Tetragonal BSbO4 from first principles

BSbO4 was built from BPO4 (I-4) by replacing P by Sb.

Method
PBEsol: plane-wave DFT (VASP), gave the structure
G0W0@PBE: many-body GW (ABINIT), at the PBEsol geometry
SevenNet-0+D3(BJ): machine-learned potential, relaxed for itself
rSCAN: meta-GGA DFT (VASP), relaxed for itself

Computing times, on virtual CPUs of a shared Intel Xeon server
Method | k-points | One run
PBEsol (VASP) | 7×7×7 | not given
rSCAN (VASP) | 7×7×7 | not given
HSE06 (PySCF) | 4×4×4 | 3.3 h on 1 CPU
G0W0@PBE (ABINIT) | 3×3×3 | not given
SevenNet-0+D3(BJ) | n/a | under 1 s on 1 CPU
One run is the wall time to compute the 6-atom cell from scratch, at fixed geometry with those k-points, plus any analysis of its bands, orbitals and charges, which differs between methods.

The G0W0@PBE k-mesh misses a band edge, which was reached by a step of 0.14 eV along the PBEsol bands.

Structure
{"space_group": "I-4 (No. 82)", "abc_angstrom": [4.781, 4.781, 6.921], "angles": [90, 90, 90], "sites": [["B", "2d", 0.5, 0, 0.25], ["O", "8g", 0.3003, 0.1691, 0.1373], ["Sb", "2a", 0, 0, 0]]}

B has 4 O at 1.47 Å; Sb has 4 O at 1.90 Å.

Properties
Property | Method and value
Band gap (eV) | PBEsol gives 2.63, G0W0@PBE gives 4.93, rSCAN gives 3.38
Formation energy (eV/atom) | PBEsol gives −1.693, SevenNet-0+D3(BJ) gives −1.678, rSCAN gives −1.796
Volume per atom (Å³) | PBEsol gives 13.19, SevenNet-0+D3(BJ) gives 13.38, rSCAN gives 13.11
Mean static permittivity | PBEsol gives 6.9
Bulk modulus (GPa) | PBEsol gives 35, SevenNet-0+D3(BJ) gives 35
Harmonic-mean electron mass (m_e) | PBEsol gives 0.572, rSCAN gives 0.579
Mean electronic permittivity | PBEsol gives 3.52
Shear modulus (GPa) | PBEsol gives 21, SevenNet-0+D3(BJ) gives 21

In PBEsol the gap is indirect; the valence edge is mainly O p; the conduction edge is mainly O p and Sb s.

Stability
At 0 K, PBEsol finds no imaginary vibration at the zone centre.